Cubic SnSrTi2O6 from first principles

SnSrTi2O6 was derived from BaSrTi2O6 (I-42m; itself made from SrTiO3 by substitution) by replacing Ba by Sn.

The geometry is from LDA (VASP, 520 eV cutoff) under symmetry constraints. Single-point runs followed with mBJ (VASP). Values from the machine-learned potential SevenNet-0 follow a separate relaxation.

Computing times, on virtual CPUs of a shared server
Method | k-points | One run
LDA (VASP) | 6×6×6 | 92 s on 1 CPU
mBJ (VASP) | 6×6×6 | 9.8 min on 1 CPU
SevenNet-0 | n/a | under 1 s on 1 CPU
One run is the wall time to compute the 10-atom cell from scratch, at fixed geometry with those k-points, plus any analysis of its bands, orbitals and charges, which differs between methods.

A machine-learned potential finds that this structure, once disturbed, distorts and gains at least 46 meV per atom.

The crystal is cubic (Fm-3m). Its primitive cell in JSON:
{"lattice_angstrom": [[-3.8662, 2.7338, 2.7338], [-3.8662, -2.7338, -2.7338], [3.8662, -2.7338, 2.7338]], "species": ["O", "O", "O", "O", "O", "O", "Ti", "Ti", "Sr", "Sn"], "fractional": [[0.5, 0.5, 0.5], [0.0, 0.5, 0.0], [0.5, 0.0, 0.0], [0.0, 0.0, 0.5], [0.5, 0.0, 0.5], [0.0, 0.5, 0.5], [0.75, 0.25, 0.5], [0.25, 0.75, 0.5], [0.0, 0.0, 0.0], [0.5, 0.5, 0.0]]}

Ti has 6 O at 1.93 Å.

At 0 K, SevenNet-0 finds it unstable, with imaginary vibration at the zone centre (down to 192i cm⁻¹).

Property | LDA | mBJ | SevenNet-0
Band gap (eV) | 1.34 | 1.76 | n/a
Formation energy (eV/atom) | −3.096 | n/a | −2.702
Volume per atom (Å³) | 11.56 | n/a | 12.29
Bulk modulus (GPa) | 203 | n/a | 168
Harmonic-mean electron mass (m_e) | 0.562 | n/a | n/a
Shear modulus (GPa) | 111 | n/a | 89

In LDA the gap is indirect; the valence edge is mainly O p and Sn s; the conduction edge is mainly Ti d.